Computed properties of ScBN2 (Pmm2)

This crystal was derived from AlBN2 (Pmm2; itself made from BN by substitution) by replacing Al by Sc.

How was it computed?
The geometry is from rev-vdW-DF2 (VASP, 520 eV cutoff) under symmetry constraints.

Computing times, on virtual CPUs of a shared server
Method | k-points | One run
rev-vdW-DF2 (VASP) | 6×6×7 | 2.9 min on 6 CPUs
One run is the wall time to compute the 16-atom cell from scratch, at fixed geometry with those k-points, plus any analysis of its bands, orbitals and charges, which differs between methods.

The cell's proportions changed by 38% as it relaxed. A machine-learned potential finds that this structure, once disturbed, distorts and gains at least 384 meV per atom.

What does the calculation predict?
Property | rev-vdW-DF2
Band gap (eV) | 0.36
Formation energy (eV/atom) | −0.913
Volume per atom (Å³) | 10.94

In rev-vdW-DF2 the gap is nearly direct; the valence edge is mainly N p and Sc d; the conduction edge is mainly Sc d.

Where are the atoms?
Orthorhombic, Pmm2 (No. 25), with a = 4.762 Å, b = 6.361 Å, c = 5.781 Å
B 1c (1/2, 0, 0.789), 2h (1/2, 0.309, 0.435), 1b (0, 1/2, 0.163)
N 2h (1/2, 0.213, 0.648), 2g (0, 0.294, 0.275), 1d (1/2, 1/2, 0.325), 1b (0, 1/2, 0.897), 1c (1/2, 0, 0.037), 1a (0, 0, 0.760)
Sc 1a (0, 0, 0.109), 2g (0, 0.269, 0.629), 1d (1/2, 1/2, 0.946)